Relaxed structures: CsKPdSe2

In CsKPdSe2, every K atom was replaced by Na, Ag or Tl. Each began in the structure of CsKPdSe2, and the atoms and the lattice relaxed within its symmetry.

CsKPdSe2 (Imm2), relaxed in PBEsol (our DFT code):
{"group": "Imm2", "cell": {"a": 3.805, "b": 7.571, "c": 10.135}, "sites": [["Cs", "2a", 0, 0, 0.9987], ["K", "2a", 0, 0, 0.6082], ["Pd", "2b", 0, 0.5, 0.8082], ["Se", "4d", 0, 0.2104, 0.3094]]}

CsKPdSe2 (Imm2), relaxed in r2SCAN (our DFT code):
{"group": "Imm2", "cell": {"a": 3.824, "b": 7.756, "c": 10.242}, "sites": [["Cs", "2a", 0, 0, 0.9986], ["K", "2a", 0, 0, 0.6084], ["Pd", "2b", 0, 0.5, 0.8087], ["Se", "4d", 0, 0.2094, 0.3091]]}

CsKPdSe2 (Imm2), relaxed in LDA (SIESTA):
{"group": "Imm2", "cell": {"a": 3.775, "b": 7.438, "c": 9.941}, "sites": [["Cs", "2a", 0, 0, 0.0012], ["K", "2a", 0, 0, 0.6071], ["Pd", "2b", 0, 0.5, 0.8077], ["Se", "4d", 0, 0.2175, 0.309]]}

CsNaPdSe2 (Imm2), unstable to distortion according to a learned potential, relaxed in PBEsol (our DFT code):
{"group": "Imm2", "cell": {"a": 3.782, "b": 7.659, "c": 9.748}, "sites": [["Cs", "2a", 0, 0, 0.9989], ["Na", "2a", 0, 0, 0.5842], ["Pd", "2b", 0, 0.5, 0.8168], ["Se", "4d", 0, 0.2088, 0.317]]}

CsNaPdSe2 (Imm2), unstable to distortion according to a learned potential, relaxed in r2SCAN (our DFT code):
{"group": "Imm2", "cell": {"a": 3.806, "b": 7.883, "c": 9.849}, "sites": [["Cs", "2a", 0, 0, 0.999], ["Na", "2a", 0, 0, 0.579], ["Pd", "2b", 0, 0.5, 0.8187], ["Se", "4d", 0, 0.2063, 0.3186]]}

CsNaPdSe2 (Imm2), unstable to distortion according to a learned potential, relaxed in LDA (SIESTA):
{"group": "Imm2", "cell": {"a": 3.753, "b": 7.534, "c": 9.58}, "sites": [["Cs", "2a", 0, 0, 0.0013], ["Na", "2a", 0, 0, 0.5854], ["Pd", "2b", 0, 0.5, 0.8157], ["Se", "4d", 0, 0.2157, 0.3158]]}

CsAgPdSe2 (Imm2), unstable to distortion according to a learned potential, relaxed in PBEsol (our DFT code):
{"group": "Imm2", "cell": {"a": 3.754, "b": 7.825, "c": 9.578}, "sites": [["Ag", "2a", 0, 0, 0.5545], ["Cs", "2a", 0, 0, 0.0013], ["Pd", "2b", 0, 0.5, 0.8269], ["Se", "4d", 0, 0.2061, 0.3256]]}

CsAgPdSe2 (Imm2), unstable to distortion according to a learned potential, relaxed in r2SCAN (our DFT code):
{"group": "Imm2", "cell": {"a": 3.777, "b": 8.04, "c": 9.786}, "sites": [["Ag", "2a", 0, 0, 0.5527], ["Cs", "2a", 0, 0, 0.0017], ["Pd", "2b", 0, 0.5, 0.8277], ["Se", "4d", 0, 0.2038, 0.3259]]}

CsAgPdSe2 (Imm2), unstable to distortion according to a learned potential, relaxed in LDA (SIESTA):
{"group": "Imm2", "cell": {"a": 3.708, "b": 7.599, "c": 9.302}, "sites": [["Ag", "2a", 0, 0, 0.5634], ["Cs", "2a", 0, 0, 0.0024], ["Pd", "2b", 0, 0.5, 0.8259], ["Se", "4d", 0, 0.2159, 0.3211]]}

CsTlPdSe2 (Imm2), relaxed in PBEsol (our DFT code):
{"group": "Imm2", "cell": {"a": 3.776, "b": 7.854, "c": 9.806}, "sites": [["Cs", "2a", 0, 0, 0.994], ["Pd", "2b", 0, 0.5, 0.8184], ["Se", "4d", 0, 0.2041, 0.3158], ["Tl", "2a", 0, 0, 0.5899]]}

CsTlPdSe2 (Imm2), relaxed in r2SCAN (our DFT code):
{"group": "Imm2", "cell": {"a": 3.803, "b": 8.155, "c": 9.966}, "sites": [["Cs", "2a", 0, 0, 0.9929], ["Pd", "2b", 0, 0.5, 0.8197], ["Se", "4d", 0, 0.1997, 0.3178], ["Tl", "2a", 0, 0, 0.5858]]}

CsTlPdSe2 (Imm2), relaxed in LDA (SIESTA):
{"group": "Imm2", "cell": {"a": 3.739, "b": 7.647, "c": 9.69}, "sites": [["Cs", "2a", 0, 0, 0.9982], ["Pd", "2b", 0, 0.5, 0.8164], ["Se", "4d", 0, 0.2134, 0.3126], ["Tl", "2a", 0, 0, 0.594]]}

CsAgPdSe2 (Imm2), held on the lattice of CsKPdSe2, relaxed in HSE06 (our DFT code):
{"group": "Imm2", "cell": {"a": 3.82, "b": 7.762, "c": 10.289}, "sites": [["Ag", "2a", 0, 0, 0.5419], ["Cs", "2a", 0, 0, 0.0109], ["Pd", "2b", 0, 0.5, 0.8274], ["Se", "4d", 0, 0.2073, 0.3268]]}

CsAgPdSe2 (Imm2), held on the lattice of CsKPdSe2, relaxed in PBEsol (our DFT code):
{"group": "Imm2", "cell": {"a": 3.805, "b": 7.573, "c": 10.136}, "sites": [["Ag", "2a", 0, 0, 0.5408], ["Cs", "2a", 0, 0, 0.0128], ["Pd", "2b", 0, 0.5, 0.828], ["Se", "4d", 0, 0.2114, 0.3262]]}

CsAgPdSe2 (Imm2), held on the lattice of CsKPdSe2, relaxed in r2SCAN (our DFT code):
{"group": "Imm2", "cell": {"a": 3.823, "b": 7.758, "c": 10.243}, "sites": [["Ag", "2a", 0, 0, 0.5418], ["Cs", "2a", 0, 0, 0.0119], ["Pd", "2b", 0, 0.5, 0.8282], ["Se", "4d", 0, 0.2096, 0.326]]}

CsAgPdSe2 (Imm2), held on the lattice of CsKPdSe2, relaxed in LDA (SIESTA):
{"group": "Imm2", "cell": {"a": 3.775, "b": 7.44, "c": 9.941}, "sites": [["Ag", "2a", 0, 0, 0.5456], ["Cs", "2a", 0, 0, 0.0141], ["Pd", "2b", 0, 0.5, 0.8273], ["Se", "4d", 0, 0.2189, 0.3235]]}
